Relaxed structures from a DFT study of Al on Si's site in Si2CN4 (Aea2)

They can include metastable forms and reference structures, such as a clean host or a free molecule. Learned potentials proposed many of the starting structures, and made any amorphous part.

A periodic cell (AlC12N48Si23, charge -1), relaxed in r2SCAN:
84
Lattice="10.9346 0 0 5.4673 -6.963 -7.2743 5.4673 6.963 -7.2743" pbc="T T T"
C 16.379 0.027 -14.33
C 10.885 -0.104 -14.225
N 13.801 -1.162 -11.883
N 19.308 -1.198 -11.913
C 19.137 -0.005 -11.902
C 13.667 0.037 -11.844
N 18.953 1.184 -11.824
N 13.533 1.231 -11.734
Si 7.676 -4.147 -9.731
Si 13.156 -4.13 -9.706
Si 10.412 -2.812 -9.714
Si 15.899 -2.845 -9.716
Si 11.465 2.845 -9.716
Si 16.939 2.8 -9.706
Si 8.711 4.136 -9.692
Si 14.223 4.154 -9.687
N 10.771 -1.173 -9.491
C 10.927 0.022 -9.496
C 16.404 -0.015 -9.467
N 16.233 -1.205 -9.436
N 11.078 1.219 -9.442
N 16.57 1.181 -9.435
N 17.096 -3.835 -9.06
N 11.641 -3.766 -8.96
N 8.904 -3.182 -8.97
N 14.378 -3.185 -8.958
N 12.984 3.188 -8.963
N 10.243 3.809 -8.96
N 7.517 3.139 -8.942
N 15.734 3.77 -8.948
Al 5.958 -4.184 -7.269
Si 11.474 -4.118 -7.282
Si 8.74 -2.855 -7.278
Si 14.186 -2.796 -7.28
Si 7.695 2.782 -7.268
Si 13.133 2.825 -7.288
Si 15.907 4.09 -7.265
Si 10.402 4.165 -7.288
N 13.603 -1.205 -7.123
C 8.251 -0.019 -7.051
C 13.564 -0.002 -7.097
N 11.045 -5.738 -7.034
N 8.342 -1.218 -7.041
N 8.172 1.186 -7.001
N 13.5 1.202 -7.018
N 10.773 5.792 -7.019
N 5.408 -5.872 -6.928
N 5.459 5.64 -6.907
N 7.603 -3.835 -6.506
N 12.995 -3.82 -6.533
N 10.288 -3.12 -6.535
N 15.671 -3.02 -6.508
N 6.158 3.056 -6.533
N 11.62 3.198 -6.542
N 8.882 3.814 -6.542
N 14.37 3.766 -6.547
Si 13.145 -4.15 -4.853
Si 4.913 -2.79 -4.85
Si 11.469 2.843 -4.863
Si 14.218 4.136 -4.879
Si 8.729 4.181 -4.865
Si 7.691 -4.112 -4.849
Si 10.425 -2.8 -4.85
Si 6.019 2.8 -4.84
N 10.829 -1.182 -4.555
C 10.944 0.019 -4.617
N 11.056 1.218 -4.621
C 5.458 0.006 -4.499
N 5.675 1.191 -4.486
N 5.239 -1.176 -4.428
N 6.155 -3.758 -4.113
N 11.625 -3.797 -4.106
N 3.409 -3.181 -4.085
N 8.905 -3.123 -4.092
N 7.531 3.194 -4.108
N 13.006 3.164 -4.146
N 4.796 3.787 -4.119
N 10.252 3.831 -4.139
C 2.739 -0.014 -2.211
C 8.224 0.007 -2.174
N 2.657 1.187 -2.24
N 8.028 1.194 -2.194
N 2.824 -1.217 -2.127
N 8.413 -1.183 -2.094

A periodic cell (AlC12N48Si23, charge +1, atomic moments summing to 1.4 μB), relaxed in r2SCAN:
84
Lattice="10.9346 0 0 5.4673 -6.963 -7.2743 5.4673 6.963 -7.2743" pbc="T T T"
C 16.387 0.017 -14.329
C 10.942 -0.13 -14.215
N 13.83 -1.163 -11.862
N 19.28 -1.205 -11.893
C 13.672 0.033 -11.87
C 19.132 -0.008 -11.917
N 18.978 1.186 -11.882
N 13.513 1.227 -11.81
Si 7.673 -4.136 -9.738
Si 13.145 -4.133 -9.711
Si 10.409 -2.808 -9.721
Si 15.872 -2.831 -9.731
Si 11.458 2.835 -9.713
Si 16.943 2.808 -9.712
Si 8.721 4.142 -9.697
Si 14.207 4.156 -9.69
N 10.756 -1.178 -9.463
C 10.93 0.015 -9.482
C 16.43 -0.016 -9.457
N 16.215 -1.201 -9.424
N 11.105 1.207 -9.436
N 16.639 1.17 -9.418
N 17.098 -3.786 -9.051
N 11.63 -3.771 -8.968
N 8.899 -3.189 -8.963
N 14.366 -3.177 -8.959
N 12.965 3.208 -8.96
N 15.713 3.741 -8.953
N 10.233 3.79 -8.955
N 7.505 3.183 -8.944
Al 5.99 -4.172 -7.273
Si 11.474 -4.137 -7.291
Si 8.769 -2.828 -7.278
Si 14.181 -2.806 -7.279
Si 7.682 2.809 -7.274
Si 13.1 2.825 -7.293
Si 15.858 4.039 -7.275
Si 10.389 4.163 -7.283
N 13.749 -1.19 -7.068
C 8.246 -0.001 -7.059
C 13.601 0.004 -7.083
N 11.081 -5.752 -7.025
N 8.422 -1.191 -7.041
N 8.087 1.193 -7.02
N 13.44 1.196 -7.042
N 10.759 5.787 -7.026
N 5.664 -5.911 -6.918
N 5.287 5.636 -6.885
N 7.589 -3.758 -6.492
N 12.981 -3.793 -6.531
N 10.289 -3.151 -6.531
N 15.65 -3.125 -6.493
N 6.155 3.102 -6.531
N 11.599 3.188 -6.542
N 14.346 3.742 -6.535
N 8.867 3.819 -6.542
Si 13.14 -4.15 -4.853
Si 11.457 2.833 -4.867
Si 14.201 4.136 -4.866
Si 8.724 4.172 -4.866
Si 7.686 -4.106 -4.834
Si 4.912 -2.803 -4.839
Si 10.42 -2.804 -4.848
Si 6.007 2.811 -4.837
N 10.802 -1.183 -4.576
C 5.465 0.007 -4.56
C 10.941 0.014 -4.609
N 11.08 1.211 -4.579
N 5.277 -1.181 -4.535
N 5.653 1.197 -4.516
N 6.15 -3.767 -4.11
N 11.618 -3.802 -4.108
N 3.402 -3.173 -4.088
N 8.904 -3.138 -4.088
N 7.52 3.194 -4.108
N 12.992 3.157 -4.141
N 4.787 3.798 -4.121
N 10.243 3.82 -4.137
C 2.723 -0.001 -2.181
C 8.246 0.016 -2.17
N 2.561 1.193 -2.174
N 8.044 1.205 -2.165
N 2.888 -1.195 -2.118
N 8.451 -1.17 -2.109

A periodic cell (AlC12N48Si23, atomic moments summing to 0.7 μB), relaxed in r2SCAN:
84
Lattice="10.9346 0 0 5.4673 -6.963 -7.2743 5.4673 6.963 -7.2743" pbc="T T T"
C 16.383 0.023 -14.34
C 10.9 -0.114 -14.224
N 13.831 -1.162 -11.889
N 19.322 -1.198 -11.894
C 13.67 0.033 -11.854
C 19.142 -0.006 -11.906
N 18.958 1.184 -11.856
N 13.509 1.225 -11.752
Si 7.669 -4.148 -9.737
Si 13.152 -4.13 -9.705
Si 10.407 -2.811 -9.72
Si 15.887 -2.839 -9.723
Si 11.47 2.841 -9.711
Si 16.944 2.797 -9.709
Si 8.716 4.135 -9.689
Si 14.221 4.163 -9.69
N 10.729 -1.172 -9.477
C 10.929 0.018 -9.486
C 16.411 -0.019 -9.466
N 16.218 -1.207 -9.422
N 11.127 1.206 -9.432
N 16.6 1.17 -9.441
N 11.636 -3.754 -8.962
N 17.098 -3.81 -9.049
N 8.903 -3.201 -8.962
N 14.376 -3.188 -8.955
N 12.981 3.208 -8.96
N 15.725 3.749 -8.952
N 10.239 3.788 -8.957
N 7.515 3.15 -8.945
Al 5.958 -4.173 -7.268
Si 11.473 -4.123 -7.285
Si 8.747 -2.849 -7.275
Si 14.176 -2.796 -7.281
Si 7.693 2.789 -7.273
Si 13.122 2.832 -7.289
Si 15.894 4.059 -7.274
Si 10.4 4.162 -7.288
N 8.336 -1.221 -7.053
N 13.655 -1.192 -7.131
C 8.238 -0.021 -7.062
C 13.583 0.009 -7.102
N 11.057 -5.742 -7.045
N 8.15 1.182 -7.02
N 13.494 1.21 -7.02
N 10.771 5.79 -7.029
N 5.492 -5.882 -6.931
N 5.392 5.636 -6.896
N 7.587 -3.809 -6.495
N 12.985 -3.801 -6.526
N 10.283 -3.132 -6.532
N 15.656 -3.058 -6.493
N 6.16 3.067 -6.535
N 11.614 3.192 -6.54
N 8.881 3.811 -6.544
N 14.366 3.766 -6.546
Si 11.467 2.843 -4.863
Si 14.216 4.137 -4.877
Si 8.729 4.174 -4.869
Si 7.683 -4.115 -4.832
Si 13.139 -4.149 -4.85
Si 4.907 -2.789 -4.834
Si 10.42 -2.795 -4.848
Si 6.022 2.805 -4.841
N 10.819 -1.177 -4.57
C 10.946 0.022 -4.615
N 11.074 1.22 -4.599
N 5.23 -1.169 -4.457
C 5.461 0.011 -4.515
N 5.694 1.192 -4.496
N 6.148 -3.759 -4.108
N 11.617 -3.799 -4.107
N 3.401 -3.179 -4.082
N 8.9 -3.127 -4.093
N 7.529 3.199 -4.103
N 13.005 3.166 -4.145
N 4.794 3.785 -4.121
N 10.249 3.829 -4.138
C 2.738 -0.011 -2.2
C 8.232 0.013 -2.169
N 2.607 1.186 -2.227
N 8.005 1.195 -2.189
N 2.873 -1.208 -2.11
N 8.46 -1.169 -2.085

A periodic cell (AlC24N96Si47, charge -1), relaxed in r2SCAN:
168
Lattice="0 -13.9259 0 0 0 -14.5487 10.9346 -6.963 -7.2743" pbc="T T T"
N 10.868 -19.803 -21.473
C 10.875 -7.072 -21.493
N 10.911 -8.29 -21.448
N 10.192 -16.977 -21.037
Si 7.657 -18.071 -19.392
Si 10.372 -16.724 -19.386
Si 8.74 -9.781 -19.404
C 8.182 -6.966 -19.16
N 8.347 -8.161 -19.142
N 8.003 -5.776 -19.111
N 10.727 -15.115 -18.976
C 10.911 -13.928 -19.039
N 8.863 -17.113 -18.62
N 7.519 -10.747 -18.647
N 10.252 -10.141 -18.65
Si 8.714 -16.748 -16.956
Si 7.678 -11.106 -16.972
Si 4.932 -9.789 -16.968
Si 10.406 -9.771 -16.977
Si 5.983 -4.147 -16.964
C 10.931 -20.876 -16.735
N 8.331 -15.125 -16.672
C 8.192 -13.928 -16.716
N 8.051 -12.731 -16.696
N 5.314 -8.163 -16.708
N 10.772 -8.146 -16.704
C 5.46 -6.967 -16.731
N 5.609 -5.771 -16.696
N 7.495 -17.717 -16.21
N 10.234 -17.101 -16.214
N 6.165 -10.748 -16.223
N 3.425 -10.153 -16.228
N 8.893 -10.134 -16.22
N 4.766 -3.18 -16.214
Si 7.65 -18.069 -14.538
Si 4.916 -16.742 -14.539
Si 10.391 -16.743 -14.542
Al 0.474 -11.159 -14.536
Si 6.009 -11.104 -14.545
Si 3.264 -9.827 -14.537
Si 8.737 -9.778 -14.544
Si 2.206 -4.186 -14.539
N 5.298 -15.118 -14.274
N 10.76 -15.113 -14.281
C 5.465 -13.923 -14.305
C 10.922 -13.92 -14.312
N 5.636 -12.731 -14.275
N 2.913 -8.184 -14.291
N 8.355 -8.155 -14.275
C 2.78 -6.989 -14.316
C 8.191 -6.961 -14.301
N 2.662 -5.787 -14.282
N 8.027 -5.767 -14.265
N 6.136 -17.71 -13.788
N 8.87 -17.097 -13.801
N 2.113 -10.799 -13.776
N 7.529 -10.755 -13.796
N 4.814 -10.119 -13.803
N 10.252 -10.129 -13.794
N 0.673 -3.906 -13.799
N 3.402 -3.178 -13.791
Si 8.72 -16.738 -12.124
Si 2.201 -11.1 -12.124
Si 7.676 -11.097 -12.115
Si 4.933 -9.775 -12.125
Si 10.407 -9.773 -12.115
Si 0.531 -4.173 -12.108
Si 5.984 -4.138 -12.111
Si 3.248 -2.804 -12.119
N 8.334 -15.113 -11.865
C 8.191 -13.917 -11.883
C 5.461 -6.956 -11.874
N 2.885 -15.111 -11.832
C 2.718 -13.915 -11.832
N 2.558 -12.724 -11.757
N 8.044 -12.721 -11.842
N 5.312 -8.151 -11.844
N 10.786 -8.152 -11.85
N 5.611 -5.76 -11.84
N 0.156 -5.772 -11.742
N 7.502 -17.704 -11.372
N 10.234 -17.086 -11.395
N 0.68 -10.728 -11.373
N 6.16 -10.734 -11.375
N 3.427 -10.133 -11.362
N 8.891 -10.126 -11.368
N 2.046 -3.787 -11.367
N 4.768 -3.165 -11.369
Si 7.662 -18.062 -9.692
Si 10.409 -16.777 -9.702
Si 4.929 -16.731 -9.695
Si 0.524 -11.091 -9.704
Si 5.997 -11.092 -9.701
Si 3.266 -9.773 -9.697
Si 8.742 -9.778 -9.685
Si 2.202 -4.137 -9.692
C 5.46 -13.911 -9.461
C 10.921 -13.945 -9.47
C 8.198 -6.96 -9.455
N 5.298 -15.105 -9.43
N 10.748 -15.134 -9.445
N 0.153 -12.719 -9.425
N 5.621 -12.717 -9.433
N 8.382 -8.151 -9.412
N 2.898 -8.146 -9.417
C 2.74 -6.952 -9.446
N 2.583 -5.757 -9.411
N 8.006 -5.771 -9.445
N 6.142 -17.7 -8.944
N 8.882 -17.11 -8.946
N 2.039 -10.731 -8.948
N 7.508 -10.735 -8.948
N 10.247 -10.168 -8.941
N 4.782 -10.127 -8.947
N 0.687 -3.774 -8.944
N 3.417 -3.164 -8.941
Si 8.715 -16.726 -7.263
Si 2.196 -11.091 -7.275
Si 7.663 -11.102 -7.273
Si 4.935 -9.769 -7.274
Si 10.424 -9.836 -7.255
Si 0.53 -4.138 -7.271
Si 5.987 -4.131 -7.267
Si 3.256 -2.806 -7.266
N 8.183 -15.124 -7.084
C 8.108 -13.925 -7.074
N 2.875 -15.109 -6.999
C 2.723 -13.913 -7.037
N 2.571 -12.718 -7.014
N 8.011 -12.724 -7.007
N 5.301 -8.144 -7.008
C 5.447 -6.948 -7.039
N 0.15 -5.762 -7.009
N 5.587 -5.752 -7.011
N 7.496 -17.717 -6.517
N 0.68 -10.742 -6.526
N 6.151 -10.732 -6.523
N 8.889 -10.16 -6.522
N 3.419 -10.123 -6.534
N 2.043 -3.781 -6.519
N 4.768 -3.164 -6.515
Si 3.273 -9.781 -4.855
Si 4.928 -16.739 -4.837
Si 0.53 -11.092 -4.845
Si 6.003 -11.099 -4.85
Si 2.199 -4.142 -4.842
N 5.299 -15.113 -4.567
C 0.003 -13.918 -4.614
C 5.463 -13.919 -4.608
N 0.154 -12.724 -4.599
N 5.625 -12.725 -4.59
N 2.902 -8.153 -4.586
C 2.74 -6.96 -4.616
N 2.58 -5.766 -4.587
N 6.137 -17.715 -4.09
N 2.064 -10.757 -4.132
N 4.788 -10.132 -4.102
N 0.683 -3.79 -4.097
N 3.412 -3.173 -4.091
Si 2.19 -11.108 -2.441
Si 0.529 -4.166 -2.42
Si 3.246 -2.822 -2.41
C 2.738 -13.932 -2.2
N 2.623 -12.735 -2.211
N 0.155 -5.786 -2.166
N 2.862 -15.133 -2.136
N 0.679 -10.791 -1.769
N 2.044 -3.814 -1.668

A periodic cell (AlC12N48Si23, net moment 1 μB), relaxed in HSE06:
84
Lattice="10.9346 0 0 5.4673 -6.963 -7.2743 5.4673 6.963 -7.2743" pbc="T T T"
C 16.384 0.023 -14.333
C 10.925 -0.123 -14.199
N 13.811 -1.158 -11.907
N 19.329 -1.186 -11.919
C 13.661 0.032 -11.864
C 19.139 -0.002 -11.92
N 18.957 1.182 -11.885
N 13.497 1.216 -11.78
Si 7.671 -4.15 -9.732
Si 13.15 -4.127 -9.699
Si 10.405 -2.808 -9.707
Si 15.884 -2.838 -9.72
Si 11.464 2.838 -9.713
Si 16.951 2.784 -9.715
Si 8.716 4.14 -9.684
Si 14.219 4.165 -9.689
N 10.732 -1.163 -9.48
C 10.932 0.019 -9.483
C 16.398 -0.018 -9.468
N 16.207 -1.197 -9.437
N 11.129 1.202 -9.441
N 16.585 1.167 -9.445
N 17.092 -3.818 -9.058
N 11.638 -3.751 -8.956
N 8.902 -3.201 -8.96
N 12.976 3.217 -8.958
N 10.24 3.79 -8.95
N 14.374 -3.191 -8.947
N 7.517 3.147 -8.942
N 15.728 3.739 -8.949
Al 5.991 -4.114 -7.288
Si 11.469 -4.126 -7.283
Si 8.755 -2.844 -7.277
Si 14.182 -2.798 -7.279
Si 7.704 2.784 -7.277
Si 13.108 2.82 -7.293
Si 15.872 3.999 -7.282
Si 10.398 4.17 -7.283
N 13.706 -1.178 -7.107
C 13.608 0.013 -7.085
N 11.068 -5.752 -7.04
N 8.345 -1.211 -7.041
C 8.219 -0.022 -7.048
N 8.101 1.173 -7.007
N 13.498 1.207 -7.021
N 10.765 5.797 -7.029
N 5.614 -5.903 -6.904
N 5.29 5.642 -6.867
N 7.595 -3.802 -6.493
N 12.979 -3.788 -6.53
N 10.283 -3.139 -6.528
N 15.65 -3.106 -6.483
N 6.179 3.121 -6.517
N 11.616 3.205 -6.537
N 14.365 3.749 -6.538
N 8.882 3.799 -6.539
Si 13.134 -4.142 -4.857
Si 11.467 2.841 -4.859
Si 14.215 4.14 -4.86
Si 8.737 4.177 -4.864
Si 7.686 -4.113 -4.834
Si 4.899 -2.793 -4.831
Si 10.42 -2.792 -4.848
Si 6.027 2.81 -4.819
N 10.807 -1.169 -4.578
C 5.457 0.011 -4.554
C 10.944 0.022 -4.621
N 11.081 1.212 -4.614
N 5.229 -1.162 -4.507
N 5.687 1.188 -4.546
N 6.152 -3.75 -4.109
N 11.623 -3.786 -4.104
N 3.401 -3.191 -4.073
N 8.906 -3.14 -4.085
N 7.532 3.207 -4.098
N 13.004 3.174 -4.14
N 4.793 3.784 -4.113
N 10.25 3.823 -4.134
C 2.723 -0.015 -2.196
C 8.24 0.015 -2.167
N 2.591 1.173 -2.223
N 8.017 1.19 -2.189
N 2.845 -1.209 -2.112
N 8.473 -1.162 -2.085

A periodic cell (AlC12N48Si23, charge -1), relaxed in HSE06:
84
Lattice="10.9346 0 0 5.4673 -6.963 -7.2743 5.4673 6.963 -7.2743" pbc="T T T"
C 16.382 0.024 -14.334
C 10.891 -0.104 -14.237
N 13.81 -1.154 -11.893
N 19.315 -1.191 -11.919
C 13.666 0.037 -11.852
C 19.138 -0.006 -11.906
N 18.95 1.176 -11.838
N 13.525 1.223 -11.749
Si 7.674 -4.146 -9.727
Si 13.153 -4.13 -9.702
Si 10.408 -2.811 -9.711
Si 15.894 -2.846 -9.711
Si 11.465 2.84 -9.713
Si 16.941 2.796 -9.703
Si 8.713 4.142 -9.684
Si 14.222 4.157 -9.684
N 10.766 -1.168 -9.495
C 10.929 0.02 -9.495
C 16.404 -0.017 -9.471
N 16.229 -1.2 -9.445
N 11.086 1.208 -9.447
N 16.573 1.171 -9.445
N 11.64 -3.754 -8.951
N 17.097 -3.826 -9.049
N 8.906 -3.191 -8.958
N 12.978 3.201 -8.957
N 10.242 3.798 -8.951
N 14.377 -3.193 -8.946
N 7.516 3.147 -8.94
N 15.726 3.752 -8.945
Al 5.951 -4.19 -7.266
Si 11.473 -4.122 -7.276
Si 8.735 -2.854 -7.268
Si 14.187 -2.794 -7.271
Si 7.693 2.782 -7.268
Si 13.136 2.826 -7.285
Si 15.911 4.093 -7.266
Si 10.399 4.164 -7.28
N 13.621 -1.195 -7.127
C 8.248 -0.018 -7.056
C 13.571 0.001 -7.099
N 11.054 -5.749 -7.042
N 8.345 -1.21 -7.049
N 8.162 1.18 -7.013
N 13.5 1.198 -7.027
N 10.771 5.796 -7.028
N 5.417 -5.88 -6.945
N 5.456 5.646 -6.924
N 7.587 -3.827 -6.501
N 12.988 -3.806 -6.524
N 10.281 -3.132 -6.527
N 15.669 -3.038 -6.497
N 6.162 3.064 -6.53
N 11.626 3.206 -6.535
N 8.882 3.803 -6.534
N 14.376 3.761 -6.543
Si 11.471 2.844 -4.857
Si 14.224 4.139 -4.878
Si 8.731 4.183 -4.861
Si 13.142 -4.153 -4.847
Si 7.685 -4.115 -4.846
Si 4.91 -2.787 -4.842
Si 10.42 -2.795 -4.844
Si 6.021 2.799 -4.84
N 10.824 -1.172 -4.566
C 10.947 0.021 -4.621
N 11.068 1.214 -4.628
C 5.46 0.007 -4.506
N 5.681 1.185 -4.499
N 5.238 -1.167 -4.441
N 11.624 -3.787 -4.101
N 6.156 -3.749 -4.106
N 3.412 -3.195 -4.074
N 8.905 -3.138 -4.087
N 7.528 3.205 -4.101
N 13.006 3.177 -4.139
N 4.795 3.776 -4.112
N 10.249 3.822 -4.131
C 2.737 -0.009 -2.211
C 8.224 0.008 -2.176
N 2.646 1.184 -2.244
N 8.023 1.188 -2.202
N 2.831 -1.206 -2.133
N 8.418 -1.174 -2.103

A periodic cell (AlC12N48Si23, net moment 1 μB), relaxed in HSE06:
84
Lattice="10.9346 0 0 5.4673 -6.963 -7.2743 5.4673 6.963 -7.2743" pbc="T T T"
C 16.382 0.026 -14.332
C 10.926 -0.112 -14.189
N 13.8 -1.156 -11.926
N 19.314 -1.19 -11.926
C 13.663 0.036 -11.862
C 19.14 -0.003 -11.92
N 18.974 1.182 -11.876
N 13.508 1.22 -11.754
Si 7.68 -4.151 -9.729
Si 13.153 -4.127 -9.704
Si 10.409 -2.803 -9.709
Si 15.894 -2.849 -9.719
Si 11.46 2.843 -9.714
Si 16.945 2.777 -9.717
Si 8.71 4.144 -9.684
Si 14.218 4.162 -9.688
N 10.751 -1.162 -9.483
C 10.927 0.024 -9.484
C 16.411 -0.03 -9.468
N 16.253 -1.214 -9.437
N 11.099 1.211 -9.438
N 16.565 1.161 -9.444
N 17.093 -3.842 -9.057
N 11.64 -3.754 -8.958
N 8.906 -3.19 -8.956
N 14.377 -3.19 -8.951
N 12.973 3.212 -8.959
N 15.728 3.739 -8.952
N 10.24 3.804 -8.956
N 7.515 3.138 -8.95
Al 5.988 -4.126 -7.275
Si 11.472 -4.124 -7.282
Si 8.755 -2.841 -7.272
Si 14.182 -2.799 -7.28
Si 7.706 2.791 -7.282
Si 13.114 2.818 -7.294
Si 15.87 4.019 -7.285
Si 10.399 4.171 -7.286
N 13.674 -1.186 -7.118
C 13.598 0.007 -7.095
N 11.057 -5.747 -7.039
N 8.337 -1.208 -7.038
C 8.214 -0.019 -7.043
N 8.096 1.177 -6.997
N 13.509 1.203 -7.029
N 10.77 5.798 -7.026
N 5.627 -5.894 -6.851
N 5.275 5.659 -6.904
N 7.597 -3.803 -6.491
N 12.986 -3.799 -6.532
N 10.289 -3.126 -6.531
N 15.655 -3.085 -6.49
N 6.183 3.14 -6.524
N 11.619 3.203 -6.541
N 14.365 3.746 -6.536
N 8.885 3.802 -6.539
Si 13.142 -4.146 -4.857
Si 11.467 2.839 -4.864
Si 14.214 4.139 -4.861
Si 8.736 4.179 -4.865
Si 7.689 -4.112 -4.829
Si 4.905 -2.788 -4.833
Si 10.424 -2.793 -4.847
Si 6.021 2.815 -4.83
N 10.823 -1.174 -4.557
C 5.453 0.015 -4.555
C 10.95 0.018 -4.616
N 5.665 1.195 -4.57
N 11.074 1.21 -4.623
N 5.238 -1.16 -4.483
N 11.624 -3.795 -4.108
N 6.154 -3.747 -4.108
N 3.404 -3.184 -4.076
N 8.908 -3.134 -4.085
N 7.528 3.205 -4.104
N 13.001 3.171 -4.139
N 4.795 3.79 -4.114
N 10.251 3.823 -4.135
C 2.727 -0.014 -2.2
C 8.239 0.013 -2.168
N 2.637 1.178 -2.234
N 8.025 1.191 -2.19
N 2.809 -1.212 -2.109
N 8.462 -1.165 -2.085

A periodic cell (AlC12N48Si23, charge +1, net moment 2 μB), relaxed in HSE06:
84
Lattice="10.9346 0 0 5.4673 -6.963 -7.2743 5.4673 6.963 -7.2743" pbc="T T T"
C 10.921 -0.124 -14.258
C 16.384 0.021 -14.333
N 13.821 -1.168 -11.863
N 19.293 -1.195 -11.912
C 13.666 0.024 -11.856
C 19.135 -0.005 -11.921
N 18.98 1.182 -11.885
N 13.504 1.209 -11.801
Si 13.138 -4.151 -9.706
Si 7.714 -4.145 -9.75
Si 10.418 -2.789 -9.714
Si 15.841 -2.808 -9.743
Si 11.458 2.842 -9.718
Si 16.959 2.802 -9.716
Si 8.725 4.141 -9.691
Si 14.21 4.153 -9.691
N 10.737 -1.156 -9.468
C 10.921 0.029 -9.48
N 16.237 -1.209 -9.407
C 16.467 -0.028 -9.443
N 16.676 1.147 -9.423
N 11.1 1.213 -9.443
N 11.633 -3.756 -8.959
N 17.125 -3.725 -9.035
N 8.908 -3.204 -8.954
N 14.377 -3.209 -8.95
N 12.966 3.212 -8.96
N 10.239 3.803 -8.955
N 7.508 3.182 -8.94
N 15.715 3.711 -8.949
Si 11.477 -4.133 -7.281
Si 8.77 -2.835 -7.258
Si 14.185 -2.808 -7.268
Si 7.695 2.797 -7.273
Si 13.097 2.814 -7.298
Si 15.854 4 -7.281
Si 10.393 4.172 -7.283
Al 6.004 -4.122 -7.228
N 8.401 -1.194 -7.064
N 13.751 -1.184 -7.097
C 8.229 -0.01 -7.067
C 13.605 0.003 -7.097
N 13.452 1.191 -7.054
N 5.656 -5.911 -6.981
N 11.081 -5.755 -7.04
N 8.061 1.177 -7.03
N 10.751 5.797 -7.029
N 5.241 5.654 -6.919
N 7.611 -3.791 -6.49
N 12.984 -3.794 -6.528
N 10.297 -3.139 -6.528
N 15.649 -3.117 -6.482
N 6.172 3.135 -6.517
N 11.606 3.197 -6.536
N 14.351 3.735 -6.534
N 8.877 3.804 -6.535
Si 13.143 -4.15 -4.855
Si 11.465 2.823 -4.867
Si 14.21 4.146 -4.865
Si 8.72 4.172 -4.864
Si 7.694 -4.116 -4.835
Si 4.908 -2.79 -4.834
Si 10.423 -2.798 -4.848
Si 6.01 2.81 -4.824
N 10.817 -1.177 -4.57
C 5.447 0.017 -4.559
C 10.95 0.014 -4.603
N 11.086 1.206 -4.576
N 5.249 -1.161 -4.534
N 5.64 1.202 -4.528
N 6.157 -3.752 -4.112
N 11.622 -3.8 -4.106
N 3.402 -3.177 -4.078
N 8.911 -3.143 -4.085
N 7.525 3.189 -4.102
N 13.003 3.16 -4.142
N 4.79 3.802 -4.114
N 10.246 3.81 -4.131
C 2.671 -0.009 -2.175
C 8.243 0.004 -2.164
N 2.474 1.179 -2.161
N 8.031 1.183 -2.172
N 2.865 -1.188 -2.122
N 8.47 -1.173 -2.095

A periodic cell (AlC12N48Si23, net moment 1 μB), relaxed in DD-RSH-CAM:
84
Lattice="10.9346 0 0 5.4673 -6.963 -7.2743 5.4673 6.963 -7.2743" pbc="T T T"
C 16.389 0.02 -14.351
C 10.918 -0.126 -14.241
N 13.832 -1.153 -11.927
N 19.359 -1.174 -11.95
C 13.655 0.027 -11.888
C 19.146 0 -11.942
N 18.944 1.173 -11.909
N 13.461 1.2 -11.816
Si 7.672 -4.139 -9.714
Si 13.151 -4.136 -9.686
Si 10.411 -2.808 -9.695
Si 15.884 -2.831 -9.707
Si 11.463 2.838 -9.699
Si 16.951 2.787 -9.699
Si 8.721 4.147 -9.673
Si 14.213 4.157 -9.676
N 10.723 -1.156 -9.505
N 16.177 -1.18 -9.473
C 10.934 0.017 -9.506
C 16.4 -0.014 -9.496
N 11.142 1.191 -9.471
N 16.621 1.158 -9.474
N 17.106 -3.778 -9.032
N 11.649 -3.741 -8.936
N 8.919 -3.215 -8.938
N 14.384 -3.215 -8.929
N 7.503 3.186 -8.923
N 12.963 3.233 -8.932
N 15.71 3.71 -8.927
N 10.232 3.771 -8.93
Al 5.997 -4.083 -7.264
Si 11.47 -4.127 -7.267
Si 8.755 -2.838 -7.26
Si 14.181 -2.8 -7.262
Si 7.703 2.789 -7.266
Si 13.106 2.814 -7.274
Si 15.86 3.971 -7.264
Si 10.398 4.166 -7.27
N 11.104 -5.766 -7.062
N 8.395 -1.19 -7.069
N 13.721 -1.176 -7.129
C 8.239 -0.013 -7.074
C 13.595 0.004 -7.109
N 13.462 1.189 -7.052
N 10.74 5.805 -7.051
N 5.621 -5.914 -6.957
N 8.087 1.171 -7.037
N 5.269 5.652 -6.908
N 7.588 -3.77 -6.469
N 12.971 -3.776 -6.508
N 10.272 -3.161 -6.508
N 15.636 -3.116 -6.458
N 6.188 3.14 -6.494
N 11.623 3.221 -6.511
N 14.364 3.728 -6.513
N 8.889 3.786 -6.517
Si 8.732 4.174 -4.85
Si 7.685 -4.113 -4.824
Si 13.137 -4.143 -4.841
Si 4.902 -2.789 -4.816
Si 10.419 -2.796 -4.836
Si 6.021 2.804 -4.808
Si 11.465 2.836 -4.843
Si 14.21 4.14 -4.848
N 10.777 -1.163 -4.597
C 5.455 0.011 -4.564
C 10.947 0.017 -4.635
N 5.698 1.179 -4.562
N 11.115 1.197 -4.629
N 5.21 -1.151 -4.517
N 11.634 -3.762 -4.08
N 6.162 -3.729 -4.085
N 3.412 -3.208 -4.054
N 8.919 -3.17 -4.062
N 7.519 3.221 -4.077
N 12.99 3.194 -4.115
N 4.783 3.768 -4.094
N 10.234 3.794 -4.108
C 2.726 -0.005 -2.214
C 8.24 0.008 -2.188
N 2.559 1.173 -2.233
N 8.001 1.173 -2.208
N 2.879 -1.188 -2.143
N 8.495 -1.159 -2.112
